Computed properties of MgHg2ZnO4 (Pmmm)

MgHg2ZnO4 was derived from MgCd2ZnO4 (Pmmm; itself made from ZnO by substitution) by replacing Cd by Hg.

VASP relaxed the cell in r2SCAN, with PBE PAW potentials (O, Mg, Zn, Hg), a 520 eV cutoff, Gaussian smearing of 0.1 eV. A copy was also relaxed with PBE (VASP) and the machine-learned potential MACE-MPA-0.

Computing times, on virtual CPUs of a shared server
Method | k-points | One run
r2SCAN (VASP) | 12×9×6 | not given
r2SCAN (GPAW) | 12×9×6 | 10 min on 8 CPUs
PBE (VASP) | 12×9×6 | not given
MACE-MPA-0 | n/a | under 1 s on 1 CPU
One run is the wall time to compute the 8-atom cell from scratch, at fixed geometry with those k-points, plus any analysis of its bands, orbitals and charges, which differs between methods.

A machine-learned potential finds that this structure, once disturbed, distorts and gains at least 166 meV per atom. The density of states is a broadened average over interpolated bands, and can be 20% or more from the value at the Fermi level itself.

The crystal is orthorhombic, Pmmm (No. 47), with a = 3.299 Å, b = 4.617 Å, c = 6.583 Å. Its sites are O 2r (0, 1/2, 0.246), 1d (1/2, 0, 1/2), 1b (1/2, 0, 0); Mg 1f (1/2, 1/2, 0); Zn 1h (1/2, 1/2, 1/2); Hg 2q (0, 0, 0.250).

Method | Formation energy (eV/atom) | Volume per atom (Å³) | Density of states at E_F (states/eV per atom)
r2SCAN | −1.032 | 12.53 | 0.12
PBE | −0.866 | 12.97 | 0.15
MACE-MPA-0 | −0.985 | 13.05 | n/a

It has no band gap in r2SCAN, and the states at the Fermi level are mainly O p and Hg d.

At 0 K, MACE-MPA-0 finds it unstable, with imaginary vibration at the zone centre (down to 192i cm⁻¹).